Computed properties of Ba5B3O9F (Cm)

This crystal was built from Ca5B3O9F (Cm) by replacing Ca by Ba.

How was it computed?
Structure relaxed by r2SCAN in the program VASP. Also run on that structure: the hybrid HSE06 (VASP). Relaxed separately: PBEsol (VASP).

Computing times, on virtual CPUs of a shared Intel Xeon server
Method | k-points | One run
r2SCAN (VASP) | 3×3×7 | not given
r2SCAN (GPAW) | 3×3×7 | 8.5 min on 8 CPUs
PBEsol (VASP) | 3×3×7 | not given
mBJ (VASP) | 3×3×7 | not given
PBEsol0 (VASP) | 2×2×4 | not given
HSE06 (VASP) | 2×2×4 | not given
One run is the wall time to compute the 18-atom cell from scratch, at fixed geometry with those k-points, plus any analysis of its bands, orbitals and charges, which differs between methods.

Where are the atoms?
The crystal is monoclinic, Cm (No. 8), with a = 8.890 Å, b = 17.393 Å, c = 4.142 Å, β = 102.3°. Its sites are B 2a (0.642, 0, 0.326), 4b (0.081, 0.1938, 0.953); O 2a (0.802, 0, 0.407), 4b (0.450, 0.3500, 0.950), 4b (0.223, 0.1700, 0.135), 4b (0.070, 0.2619, 0.774), 4b (0.061, 0.4309, 0.284); F 2a (0.194, 0, 0.603); Ba 2a (0.001, 0, 0.010), 4b (0.387, 0.1181, 0.705), 4b (0.275, 0.3209, 0.373).

What is known of its stability?
At 0 K, the machine-learned potential SevenNet-l3i5+D3(BJ) finds no imaginary vibration in a supercell of 72 atoms.

What does the calculation predict?
Property | r2SCAN | HSE06 | PBEsol
Band gap (eV) | 4.09 | 5.22 | 3.65
Formation energy (eV/atom) | −3.137 | n/a | −2.963
Volume per atom (Å³) | 17.38 | n/a | 16.99
Harmonic-mean electron mass (m_e) | 0.610 | n/a | 0.561
Harmonic-mean hole mass (m_e) | 3.45 | n/a | 3.15

In r2SCAN the gap is indirect; the valence edge is mainly O p; the conduction edge is mainly Ba d, O s and Ba s. TASK in the program GPAW has no result, as it didn't converge within the allowed steps.

What has been measured?
A sample of this composition has been made, with a cell that fits Pnma (quoted by Yelisseyev et al., 2014).